Relaxed structures: HfTiZnIn

In HfTiZnIn, every Ti atom was replaced by Zr or Nb. Each began in the structure of HfTiZnIn, and the atoms and the lattice relaxed within its symmetry.

HfTiZnIn (P4mm), relaxed in HSE03 (our DFT code):
{"group": "P4mm", "cell": {"a": 3.014, "c": 8.175}, "sites": [["Hf", "1a", 0, 0, 0.9966], ["In", "1b", 0.5, 0.5, 0.7145], ["Ti", "1a", 0, 0, 0.4562], ["Zn", "1b", 0.5, 0.5, 0.2379]]}

HfZrZnIn (P4mm), relaxed in PBEsol (our DFT code):
{"group": "P4mm", "cell": {"a": 3.028, "c": 8.396}, "sites": [["Hf", "1a", 0, 0, 0.0012], ["In", "1b", 0.5, 0.5, 0.7282], ["Zn", "1b", 0.5, 0.5, 0.2233], ["Zr", "1a", 0, 0, 0.4525]]}

HfZrZnIn (P4mm), relaxed in LDA (VASP):
{"group": "P4mm", "cell": {"a": 2.996, "c": 8.322}, "sites": [["Hf", "1a", 0, 0, 0.0018], ["In", "1b", 0.5, 0.5, 0.7287], ["Zn", "1b", 0.5, 0.5, 0.2226], ["Zr", "1a", 0, 0, 0.452]]}

HfZrZnIn (P4mm), relaxed in mBEEF (VASP):
{"group": "P4mm", "cell": {"a": 3.046, "c": 8.44}, "sites": [["Hf", "1a", 0, 0, 0.9991], ["In", "1b", 0.5, 0.5, 0.7298], ["Zn", "1b", 0.5, 0.5, 0.221], ["Zr", "1a", 0, 0, 0.4553]]}

HfZrZnIn (P4mm), relaxed in HSE03 (our DFT code):
{"group": "P4mm", "cell": {"a": 3.083, "c": 8.422}, "sites": [["Hf", "1a", 0, 0, 0.9981], ["In", "1b", 0.5, 0.5, 0.7277], ["Zn", "1b", 0.5, 0.5, 0.2236], ["Zr", "1a", 0, 0, 0.4558]]}

HfZrZnIn (P4mm), relaxed in HSE06 (our DFT code):
{"group": "P4mm", "cell": {"a": 3.086, "c": 8.391}, "sites": [["Hf", "1a", 0, 0, 0.9979], ["In", "1b", 0.5, 0.5, 0.7278], ["Zn", "1b", 0.5, 0.5, 0.2234], ["Zr", "1a", 0, 0, 0.4561]]}

HfNbZnIn (P4mm), relaxed in PBEsol (our DFT code):
{"group": "P4mm", "cell": {"a": 2.946, "c": 8.327}, "sites": [["Hf", "1a", 0, 0, 0.0006], ["In", "1b", 0.5, 0.5, 0.7191], ["Nb", "1a", 0, 0, 0.4537], ["Zn", "1b", 0.5, 0.5, 0.2319]]}

HfNbZnIn (P4mm), relaxed in LDA (VASP):
{"group": "P4mm", "cell": {"a": 2.919, "c": 8.245}, "sites": [["Hf", "1a", 0, 0, 0.0009], ["In", "1b", 0.5, 0.5, 0.7197], ["Nb", "1a", 0, 0, 0.4534], ["Zn", "1b", 0.5, 0.5, 0.2313]]}

HfNbZnIn (P4mm), relaxed in mBEEF (VASP):
{"group": "P4mm", "cell": {"a": 2.947, "c": 8.395}, "sites": [["Hf", "1a", 0, 0, 0.0001], ["In", "1b", 0.5, 0.5, 0.7193], ["Nb", "1a", 0, 0, 0.4544], ["Zn", "1b", 0.5, 0.5, 0.2314]]}

HfNbZnIn (P4mm), relaxed in HSE03 (our DFT code):
{"group": "P4mm", "cell": {"a": 2.963, "c": 8.502}, "sites": [["Hf", "1a", 0, 0, 0.9987], ["In", "1b", 0.5, 0.5, 0.7183], ["Nb", "1a", 0, 0, 0.4556], ["Zn", "1b", 0.5, 0.5, 0.2325]]}

HfNbZnIn (P4mm), relaxed in HSE06 (our DFT code):
{"group": "P4mm", "cell": {"a": 2.96, "c": 8.497}, "sites": [["Hf", "1a", 0, 0, 0.9987], ["In", "1b", 0.5, 0.5, 0.7184], ["Nb", "1a", 0, 0, 0.4557], ["Zn", "1b", 0.5, 0.5, 0.2325]]}

HfZrZnIn (P4mm), held on the lattice of HfTiZnIn, relaxed in r2SCAN (our DFT code):
{"group": "P4mm", "cell": {"a": 2.988, "c": 8.208}, "sites": [["Hf", "1a", 0, 0, 0.0002], ["In", "1b", 0.5, 0.5, 0.7285], ["Zn", "1b", 0.5, 0.5, 0.2231], ["Zr", "1a", 0, 0, 0.4534]]}

HfZrZnIn (P4mm), held on the lattice of HfTiZnIn, relaxed in PBEsol (our DFT code):
{"group": "P4mm", "cell": {"a": 2.955, "c": 8.18}, "sites": [["Hf", "1a", 0, 0, 0.0006], ["In", "1b", 0.5, 0.5, 0.7281], ["Zn", "1b", 0.5, 0.5, 0.2235], ["Zr", "1a", 0, 0, 0.453]]}

HfZrZnIn (P4mm), held on the lattice of HfTiZnIn, relaxed in LDA (VASP):
{"group": "P4mm", "cell": {"a": 2.919, "c": 8.104}, "sites": [["Hf", "1a", 0, 0, 0.0011], ["In", "1b", 0.5, 0.5, 0.7285], ["Zn", "1b", 0.5, 0.5, 0.2229], ["Zr", "1a", 0, 0, 0.4527]]}

HfZrZnIn (P4mm), held on the lattice of HfTiZnIn, relaxed in mBEEF (VASP):
{"group": "P4mm", "cell": {"a": 2.975, "c": 8.188}, "sites": [["Hf", "1a", 0, 0, 0.9986], ["In", "1b", 0.5, 0.5, 0.7282], ["Zn", "1b", 0.5, 0.5, 0.2241], ["Zr", "1a", 0, 0, 0.4544]]}

HfZrZnIn (P4mm), held on the lattice of HfTiZnIn, relaxed in HSE03 (our DFT code):
{"group": "P4mm", "cell": {"a": 3.013, "c": 8.18}, "sites": [["Hf", "1a", 0, 0, 0.9976], ["In", "1b", 0.5, 0.5, 0.7276], ["Zn", "1b", 0.5, 0.5, 0.2239], ["Zr", "1a", 0, 0, 0.456]]}

HfZrZnIn (P4mm), held on the lattice of HfTiZnIn, relaxed in HSE06 (our DFT code):
{"group": "P4mm", "cell": {"a": 3.013, "c": 8.16}, "sites": [["Hf", "1a", 0, 0, 0.9974], ["In", "1b", 0.5, 0.5, 0.7276], ["Zn", "1b", 0.5, 0.5, 0.2238], ["Zr", "1a", 0, 0, 0.4563]]}
